Relaxed structures: TiNi2Al

One point defect at a time was put into TiNi2Al: Al vacancy; Ni vacancy. The perfect cell has 32 atoms. Its lattice was held, and the atoms relaxed.

TiNi2Al (Fm-3m), relaxed in PBE (Quantum ESPRESSO):
{"group": "Fm-3m", "cell": {"a": 5.898}, "sites": [["Al", "4a", 0, 0, 0], ["Ni", "8c", 0.25, 0.25, 0.25], ["Ti", "4b", 0, 0, 0.5]]}

A neutral Al vacancy in TiNi2Al (Fm-3m), 32-atom cell, relaxed in PBE (Quantum ESPRESSO):
{"group": "Fm-3m", "cell": {"a": 11.795}, "sites": [["Al", "4b", 0, 0, 0.5], ["Al", "24d", 0, 0.25, 0.25], ["Ni", "32f", 0.1241, 0.1241, 0.3759], ["Ni", "32f", 0.1248, 0.1248, 0.1248], ["Ti", "8c", 0.25, 0.25, 0.25], ["Ti", "24e", 0, 0, 0.2467]]}

A neutral Ni vacancy in TiNi2Al (Fm-3m), 32-atom cell, relaxed in PBE (Quantum ESPRESSO):
{"group": "F-43m", "cell": {"a": 11.795}, "sites": [["Al", "16e", 0.1247, 0.1247, 0.1247], ["Al", "16e", 0.126, 0.126, 0.626], ["Ni", "4b", 0, 0, 0.5], ["Ni", "4c", 0.25, 0.25, 0.25], ["Ni", "4d", 0.25, 0.25, 0.75], ["Ni", "24f", 0, 0, 0.2522], ["Ni", "24g", 0.0018, 0.25, 0.75], ["Ti", "16e", 0.1207, 0.1207, 0.8793], ["Ti", "16e", 0.1253, 0.1253, 0.3747]]}
